Crystal record: Ru2IrCuAl2 (P4/mmm)

The starting structure is that of RuAl (Pm-3m), with 1/3 of the Ru replaced by Ir and 1/3 of the Al replaced by Cu in one ordered arrangement.

Structure relaxed by PBE in the program VASP. Relaxed separately: the machine-learned potential SevenNet-0.

Computing times, on virtual CPUs of a shared server
Method | k-points | One run
PBE (VASP) | 13×13×4 | 2.8 min on 1 CPU
r2SCAN (VASP) | 13×13×4 | 3 min on 4 CPUs
SevenNet-0 | n/a | under 1 s on 1 CPU
One run is the wall time to compute the 6-atom cell from scratch, at fixed geometry with those k-points, plus any analysis of its bands, orbitals and charges, which differs between methods.

The plasma energy is the unscreened one, from the bands' slopes on the Fermi surface, which was sampled on a fine grid of its own, and not on the k-mesh. It is not the plasmon's energy, which is shifted by transitions between bands. Among metals that have been measured, Drude fits to optical data mostly come within 10% of such values for simple and noble metals. They are up to about 40% lower for transition metals and their compounds, and lower still for strongly correlated ones. The mean over directions is a root mean square. Spin-orbit coupling can matter with Ir: in tests on metals with 5d elements, it lowered the plasma energy by 5% typically and 17% at most. The product ρλ of resistivity and mean free path follows from the Fermi surface alone, which was sampled on a fine grid of its own, and not on the k-mesh. It assumes one mean free path λ for all electrons, and gives neither ρ nor λ by itself. The smaller it is, the less resistivity a thin film's or wire's surfaces add. As a guide to real films it is rough: among metals that have been measured, fits to resistivity against thickness match it for some, and are larger for most, at times tenfold. The mean over directions is a harmonic one, and can be far from the value in any one direction: here the values in the basal plane and along c differ by a factor of up to 2.0. Spin-orbit coupling can matter with Ir: in tests on W and Pt, it raised ρλ by 10 to 25%.

The crystal is tetragonal (P4/mmm). Its primitive cell in extended XYZ format, in Å:
6
Lattice="2.9884 0 0 0 2.9884 0 0 0 9.0238" pbc="T T T"
Al 0 0 2.965
Al 0 0 6.059
Cu 0 0 0
Ru 1.494 1.494 1.484
Ru 1.494 1.494 7.54
Ir 1.494 1.494 4.512

At 0 K, SevenNet-0 finds it unstable, with imaginary vibration in a supercell of 24 atoms (down to 89i cm⁻¹).

Property | Method and value
Formation energy (eV/atom) | PBE gives −0.370, SevenNet-0 gives −0.372
Volume per atom (Å³) | PBE gives 13.43, SevenNet-0 gives 13.66
Drude plasma energy (mean over directions), in eV | PBE gives 5.34
Resistivity times mean free path, ρλ (mean over directions), in 10⁻¹⁶ Ω m² | PBE gives 7.95

It has no band gap in PBE, and the states at the Fermi level are mainly Ru d.